Relaxed structures from a DFT study of ZnO (P63mc) with F on 1.39% of the O sites (5.9×10²⁰ cm⁻³); periodic array of neutral dopants, at the undoped r2SCAN lattice

They can include metastable forms, forms that only their symmetry keeps from distorting, and reference structures, such as a clean host or a free molecule. Many lattices were held, and may come from another functional.

A doped cell (1 F, 71 O and 72 Zn atoms), relaxed in r2SCAN on the undoped crystal's lattice:
144
Lattice="-9.7064 -5.604 0 -9.7064 5.604 0 0 0 -15.6349" pbc="T T T"
Zn -9.694 -3.734 -15.612
Zn -6.462 -3.731 -15.632
Zn -17.788 -0.924 -15.612
Zn -14.56 -0.934 -15.632
Zn -11.324 -0.944 -15.632
Zn -8.089 -0.934 -15.632
Zn -4.861 -0.924 -15.612
Zn -1.618 -0.934 -15.618
Zn -12.937 1.856 -15.612
Zn -9.711 1.856 -15.612
Zn -6.48 1.873 -15.632
Zn -3.248 1.87 -15.612
O -6.471 -3.736 -13.659
O -14.56 -0.934 -13.66
O -11.324 -0.934 -13.659
O -8.089 -0.934 -13.66
O -1.618 -0.934 -13.652
O -6.471 1.868 -13.659
O -9.71 -3.74 -13.646
O -4.848 -0.935 -13.646
O -12.941 1.873 -13.646
O -9.708 1.873 -13.646
O -3.232 1.864 -13.646
O -8.094 4.669 -13.646
Zn -8.086 -4.668 -13.021
Zn -12.942 -1.866 -13.027
Zn -9.706 -1.866 -13.027
Zn -6.473 -1.869 -13.027
Zn -3.232 -1.866 -13.006
Zn -14.561 0.933 -13.027
Zn -11.324 0.931 -13.021
Zn -8.087 0.933 -13.027
Zn -4.856 0.936 -13.021
Zn -1.618 0.93 -13.006
Zn -9.71 3.738 -13.006
Zn -6.469 3.735 -13.027
O -12.943 -1.869 -11.053
O -9.706 -1.869 -11.053
O -6.47 -1.867 -11.053
O -14.558 0.934 -11.053
O -8.09 0.934 -11.053
O -6.472 3.737 -11.053
O -8.086 -4.668 -11.047
O -3.231 -1.865 -11.029
O -11.324 0.931 -11.047
O -4.856 0.936 -11.047
O -1.618 0.929 -11.029
O -9.711 3.739 -11.029
Zn -9.702 -3.733 -10.425
Zn -6.467 -3.734 -10.43
Zn -17.79 -0.931 -10.425
Zn -14.56 -0.934 -10.432
Zn -11.324 -0.939 -10.43
Zn -8.089 -0.934 -10.432
Zn -4.858 -0.931 -10.425
Zn -1.618 -0.934 -10.391
Zn -12.942 1.863 -10.425
Zn -9.707 1.863 -10.425
Zn -6.475 1.87 -10.43
Zn -3.24 1.871 -10.425
O -6.469 -3.735 -8.453
O -14.56 -0.934 -8.454
O -11.324 -0.937 -8.453
O -8.089 -0.934 -8.454
O -6.473 1.869 -8.453
O -9.702 -3.732 -8.444
O -17.79 -0.932 -8.444
O -4.859 -0.932 -8.444
O -1.618 -0.934 -8.398
O -12.943 1.862 -8.444
O -9.706 1.862 -8.444
O -3.24 1.872 -8.444
Zn -8.082 -4.666 -7.831
Zn -11.324 -4.645 -7.837
Zn -16.171 -1.87 -7.831
Zn -12.943 -1.861 -7.831
Zn -9.705 -1.861 -7.831
Zn -6.478 -1.87 -7.831
Zn -3.257 -1.881 -7.837
Zn -14.565 0.929 -7.831
Zn -11.324 0.926 -7.831
Zn -8.083 0.929 -7.831
Zn -4.86 0.938 -7.831
Zn -9.685 3.723 -7.837
O -11.324 -4.657 -5.828
O -8.083 -4.667 -5.847
O -12.942 -1.866 -5.849
O -9.707 -1.866 -5.849
O -6.473 -1.869 -5.849
O -3.247 -1.875 -5.828
O -14.562 0.933 -5.849
O -11.324 0.928 -5.847
O -8.087 0.933 -5.849
O -4.859 0.937 -5.847
O -9.695 3.729 -5.828
O -6.469 3.735 -5.849
Zn -1.618 -0.934 -5.429
Zn -9.689 -3.726 -5.232
Zn -6.466 -3.733 -5.223
Zn -17.778 -0.925 -5.232
Zn -14.56 -0.934 -5.234
Zn -11.324 -0.94 -5.223
Zn -8.089 -0.934 -5.234
Zn -4.871 -0.925 -5.232
Zn -12.942 1.848 -5.232
Zn -9.706 1.848 -5.232
Zn -6.476 1.871 -5.223
Zn -3.252 1.878 -5.232
O -14.56 -0.934 -3.251
O -8.089 -0.934 -3.251
O -9.693 -3.742 -3.247
O -6.46 -3.73 -3.24
O -17.793 -0.92 -3.247
O -11.324 -0.947 -3.24
O -4.855 -0.92 -3.247
F -1.618 -0.934 -3.238
O -12.93 1.859 -3.247
O -9.718 1.859 -3.247
O -6.482 1.874 -3.24
O -3.249 1.862 -3.247
Zn -8.07 -4.659 -2.597
Zn -11.324 -4.489 -2.552
Zn -3.392 -1.958 -2.552
Zn -16.161 -1.865 -2.608
Zn -12.953 -1.856 -2.608
Zn -9.696 -1.856 -2.608
Zn -6.487 -1.865 -2.608
Zn -14.565 0.919 -2.608
Zn -11.324 0.912 -2.597
Zn -8.083 0.919 -2.608
Zn -4.872 0.945 -2.597
Zn -9.55 3.646 -2.552
O -8.085 -4.668 -0.626
O -16.183 -1.862 -0.634
O -12.944 -1.876 -0.634
O -9.705 -1.876 -0.634
O -6.465 -1.862 -0.634
O -3.231 -1.865 -0.629
O -14.552 0.936 -0.634
O -11.324 0.93 -0.626
O -8.097 0.936 -0.634
O -4.857 0.936 -0.626
O -1.618 0.929 -0.629
O -9.711 3.739 -0.629
